Relaxed structures: UPSe

In UPSe, every P atom was replaced by As or Sb. Each began in the structure of UPSe, and the atoms and the lattice relaxed within its symmetry.

UPSe (P4/nmm), spin-polarized, unstable to distortion according to a learned potential, relaxed in rVV10:
{"group": "P4/nmm", "origin": 2, "cell": {"a": 3.93, "c": 8.527}, "sites": [["P", "2a", 0.25, 0.75, 0], ["Se", "2c", 0.25, 0.25, 0.3695], ["U", "2c", 0.25, 0.25, 0.7461]]}

UAsSe (P4/nmm), spin-polarized, relaxed in rVV10:
{"group": "P4/nmm", "origin": 2, "cell": {"a": 4.04, "c": 8.624}, "sites": [["As", "2a", 0.25, 0.75, 0], ["Se", "2c", 0.25, 0.25, 0.3696], ["U", "2c", 0.25, 0.25, 0.7304]]}

USbSe (P4/nmm), spin-polarized, relaxed in rVV10:
{"group": "P4/nmm", "origin": 2, "cell": {"a": 4.241, "c": 8.845}, "sites": [["Sb", "2a", 0.25, 0.75, 0], ["Se", "2c", 0.25, 0.25, 0.3695], ["U", "2c", 0.25, 0.25, 0.7093]]}
